Relaxed structures: Cd2Mg2SSe3

In Cd2Mg2SSe3, every Mg atom was replaced by Be, Sn or Pb. Each began in the structure of Cd2Mg2SSe3, and the atoms and the lattice relaxed within its symmetry.

Cd2Mg2SSe3 (P3m1), relaxed in LAK (VASP):
{"group": "P3m1", "cell": {"a": 4.277, "c": 13.899}, "sites": [["Cd", "1a", 0, 0, 0.2535], ["Cd", "1c", "2/3", "1/3", 0.9883], ["Mg", "1a", 0, 0, 0.7519], ["Mg", "1c", "2/3", "1/3", 0.5066], ["S", "1a", 0, 0, 0.9283], ["Se", "1a", 0, 0, 0.4483], ["Se", "1c", "2/3", "1/3", 0.1821], ["Se", "1c", "2/3", "1/3", 0.6928]]}

Cd2Mg2SSe3 (P3m1), relaxed in rMS-RPBEl (VASP):
{"group": "P3m1", "cell": {"a": 4.286, "c": 13.853}, "sites": [["Cd", "1a", 0, 0, 0.2523], ["Cd", "1c", "2/3", "1/3", 0.9889], ["Mg", "1a", 0, 0, 0.7529], ["Mg", "1c", "2/3", "1/3", 0.5047], ["S", "1a", 0, 0, 0.9316], ["Se", "1a", 0, 0, 0.4457], ["Se", "1c", "2/3", "1/3", 0.1829], ["Se", "1c", "2/3", "1/3", 0.6928]]}

Cd2Mg2SSe3 (P3m1), relaxed in HSE12 (our DFT code):
{"group": "P3m1", "cell": {"a": 4.237, "c": 13.71}, "sites": [["Cd", "1a", 0, 0, 0.2523], ["Cd", "1c", "2/3", "1/3", 0.9884], ["Mg", "1a", 0, 0, 0.753], ["Mg", "1c", "2/3", "1/3", 0.5051], ["S", "1a", 0, 0, 0.9315], ["Se", "1a", 0, 0, 0.4459], ["Se", "1c", "2/3", "1/3", 0.1825], ["Se", "1c", "2/3", "1/3", 0.693]]}

Cd2Be2SSe3 (P3m1), relaxed in LAK (VASP):
{"group": "P3m1", "cell": {"a": 3.968, "c": 13.426}, "sites": [["Be", "1a", 0, 0, 0.7439], ["Be", "1c", "2/3", "1/3", 0.523], ["Cd", "1a", 0, 0, 0.2715], ["Cd", "1c", "2/3", "1/3", 0.9795], ["S", "1a", 0, 0, 0.8984], ["Se", "1a", 0, 0, 0.4698], ["Se", "1c", "2/3", "1/3", 0.1761], ["Se", "1c", "2/3", "1/3", 0.6895]]}

Cd2Be2SSe3 (P3m1), relaxed in rMS-RPBEl (VASP):
{"group": "P3m1", "cell": {"a": 3.944, "c": 13.332}, "sites": [["Be", "1a", 0, 0, 0.7431], ["Be", "1c", "2/3", "1/3", 0.5213], ["Cd", "1a", 0, 0, 0.2718], ["Cd", "1c", "2/3", "1/3", 0.9805], ["S", "1a", 0, 0, 0.8997], ["Se", "1a", 0, 0, 0.469], ["Se", "1c", "2/3", "1/3", 0.177], ["Se", "1c", "2/3", "1/3", 0.6893]]}

Cd2Sn2SSe3 (P3m1), unstable to distortion according to a learned potential, relaxed in PBEsol (GPAW):
{"group": "P3m1", "cell": {"a": 4.195, "c": 15.908}, "sites": [["Cd", "1a", 0, 0, 0.2359], ["Cd", "1c", "2/3", "1/3", 0.0106], ["S", "1a", 0, 0, 0.9645], ["Se", "1a", 0, 0, 0.4052], ["Se", "1c", "2/3", "1/3", 0.1795], ["Se", "1c", "2/3", "1/3", 0.6851], ["Sn", "1a", 0, 0, 0.7771], ["Sn", "1c", "2/3", "1/3", 0.4938]]}

Cd2Sn2SSe3 (P3m1), unstable to distortion according to a learned potential, relaxed in r2SCAN (our DFT code):
{"group": "P3m1", "cell": {"a": 4.221, "c": 16.403}, "sites": [["Cd", "1a", 0, 0, 0.2335], ["Cd", "1c", "2/3", "1/3", 0.0123], ["S", "1a", 0, 0, 0.9699], ["Se", "1a", 0, 0, 0.4027], ["Se", "1c", "2/3", "1/3", 0.181], ["Se", "1c", "2/3", "1/3", 0.6875], ["Sn", "1a", 0, 0, 0.776], ["Sn", "1c", "2/3", "1/3", 0.4888]]}

Cd2Sn2SSe3 (P3m1), unstable to distortion according to a learned potential, relaxed in LAK (VASP):
{"group": "P3m1", "cell": {"a": 4.305, "c": 16.737}, "sites": [["Cd", "1a", 0, 0, 0.2315], ["Cd", "1c", "2/3", "1/3", 0.012], ["S", "1a", 0, 0, 0.9721], ["Se", "1a", 0, 0, 0.4029], ["Se", "1c", "2/3", "1/3", 0.1816], ["Se", "1c", "2/3", "1/3", 0.6895], ["Sn", "1a", 0, 0, 0.7752], ["Sn", "1c", "2/3", "1/3", 0.4869]]}

Cd2Sn2SSe3 (P3m1), unstable to distortion according to a learned potential, relaxed in rMS-RPBEl (VASP):
{"group": "P3m1", "cell": {"a": 4.292, "c": 16.291}, "sites": [["Cd", "1a", 0, 0, 0.2335], ["Cd", "1c", "2/3", "1/3", 0.0106], ["S", "1a", 0, 0, 0.9672], ["Se", "1a", 0, 0, 0.4056], ["Se", "1c", "2/3", "1/3", 0.1813], ["Se", "1c", "2/3", "1/3", 0.6869], ["Sn", "1a", 0, 0, 0.7756], ["Sn", "1c", "2/3", "1/3", 0.491]]}

Cd2Pb2SSe3 (P3m1), unstable to distortion according to a learned potential, relaxed in HSE06 (our DFT code):
{"group": "P3m1", "cell": {"a": 4.322, "c": 16.128}, "sites": [["Cd", "1a", 0, 0, 0.2315], ["Cd", "1c", "2/3", "1/3", 0.0124], ["Pb", "1a", 0, 0, 0.7768], ["Pb", "1c", "2/3", "1/3", 0.4896], ["S", "1a", 0, 0, 0.9704], ["Se", "1a", 0, 0, 0.4021], ["Se", "1c", "2/3", "1/3", 0.1821], ["Se", "1c", "2/3", "1/3", 0.6868]]}

Cd2Pb2SSe3 (P3m1), unstable to distortion according to a learned potential, relaxed in LDA (our DFT code):
{"group": "P3m1", "cell": {"a": 4.212, "c": 15.753}, "sites": [["Cd", "1a", 0, 0, 0.2331], ["Cd", "1c", "2/3", "1/3", 0.0119], ["Pb", "1a", 0, 0, 0.7789], ["Pb", "1c", "2/3", "1/3", 0.4923], ["S", "1a", 0, 0, 0.9689], ["Se", "1a", 0, 0, 0.4012], ["Se", "1c", "2/3", "1/3", 0.1804], ["Se", "1c", "2/3", "1/3", 0.6851]]}

Cd2Pb2SSe3 (P3m1), unstable to distortion according to a learned potential, relaxed in LAK (VASP):
{"group": "P3m1", "cell": {"a": 4.387, "c": 16.352}, "sites": [["Cd", "1a", 0, 0, 0.2314], ["Cd", "1c", "2/3", "1/3", 0.0121], ["Pb", "1a", 0, 0, 0.777], ["Pb", "1c", "2/3", "1/3", 0.4897], ["S", "1a", 0, 0, 0.9699], ["Se", "1a", 0, 0, 0.4024], ["Se", "1c", "2/3", "1/3", 0.1817], ["Se", "1c", "2/3", "1/3", 0.6875]]}

Cd2Pb2SSe3 (P3m1), unstable to distortion according to a learned potential, relaxed in rMS-RPBEl (VASP):
{"group": "P3m1", "cell": {"a": 4.365, "c": 16.196}, "sites": [["Cd", "1a", 0, 0, 0.2324], ["Cd", "1c", "2/3", "1/3", 0.0124], ["Pb", "1a", 0, 0, 0.7757], ["Pb", "1c", "2/3", "1/3", 0.49], ["S", "1a", 0, 0, 0.9693], ["Se", "1a", 0, 0, 0.4032], ["Se", "1c", "2/3", "1/3", 0.1827], ["Se", "1c", "2/3", "1/3", 0.6861]]}

Cd2Pb2SSe3 (P3m1), unstable to distortion according to a learned potential, relaxed in HSE12 (our DFT code):
{"group": "P3m1", "cell": {"a": 4.308, "c": 16.154}, "sites": [["Cd", "1a", 0, 0, 0.2313], ["Cd", "1c", "2/3", "1/3", 0.0127], ["Pb", "1a", 0, 0, 0.777], ["Pb", "1c", "2/3", "1/3", 0.4892], ["S", "1a", 0, 0, 0.9709], ["Se", "1a", 0, 0, 0.4017], ["Se", "1c", "2/3", "1/3", 0.1821], ["Se", "1c", "2/3", "1/3", 0.6869]]}
